Crystal record: Pd2Pb3 (P-3m1)

Pd2Pb3 was derived from Pd2In3 (P-3m1) by replacing In by Pb.

The geometry is from PBEsol (VASP, 450 eV cutoff) under symmetry constraints. Values from the machine-learned potential PET-MAD-S 1.6 follow a separate relaxation.

Computing times, on virtual CPUs of a shared server
Method | k-points | One run
PBEsol (VASP) | 10×10×7 | 2.2 min on 1 CPU
LAK (VASP) | 10×10×7 | 5.5 min on 2 CPUs
PET-MAD-S 1.6 | n/a | under 1 s on 1 CPU
One run is the wall time to compute the 5-atom cell from scratch, at fixed geometry with those k-points, plus any analysis of its bands, orbitals and charges, which differs between methods.

A machine-learned potential finds that this structure, once disturbed, distorts and gains at least 31 meV per atom. The plasma energy is the unscreened one, from the bands' slopes on the Fermi surface, which was sampled on a fine grid of its own, and not on the k-mesh. It is not the plasmon's energy, which is shifted by transitions between bands. Among metals that have been measured, Drude fits to optical data mostly come within 10% of such values for simple and noble metals. They are up to about 40% lower for transition metals and their compounds, and lower still for strongly correlated ones. The mean over directions is a root mean square. Spin-orbit coupling can matter with Pb: in tests on metals with 5d elements, it lowered the plasma energy by 5% typically and 17% at most. The product ρλ of resistivity and mean free path follows from the Fermi surface alone, which was sampled on a fine grid of its own, and not on the k-mesh. It assumes one mean free path λ for all electrons, and gives neither ρ nor λ by itself. The smaller it is, the less resistivity a thin film's or wire's surfaces add. As a guide to real films it is rough: among metals that have been measured, fits to resistivity against thickness match it for some, and are larger for most, at times tenfold. The mean over directions is a harmonic one. Spin-orbit coupling can matter with Pb: in tests on W and Pt, it raised ρλ by 10 to 25%.

Trigonal, P-3m1 (No. 164), with a = 4.667 Å, c = 6.134 Å
Pd 2d (1/3, 2/3, 0.164)
Pb 1a (0, 0, 0), 2d (2/3, 1/3, 0.343)

Method | Formation energy (eV/atom) | Volume per atom (Å³) | Drude plasma energy (mean over directions), in eV | Resistivity times mean free path, ρλ (mean over directions), in 10⁻¹⁶ Ω m²
PBEsol | −0.145 | 23.14 | 6.04 | 11.9
PET-MAD-S 1.6 | −0.206 | 24.02 | n/a | n/a

It has no band gap in PBEsol, and the states at the Fermi level are mainly Pd d and Pb p.

At 0 K, PBEsol finds no imaginary vibration at the zone centre.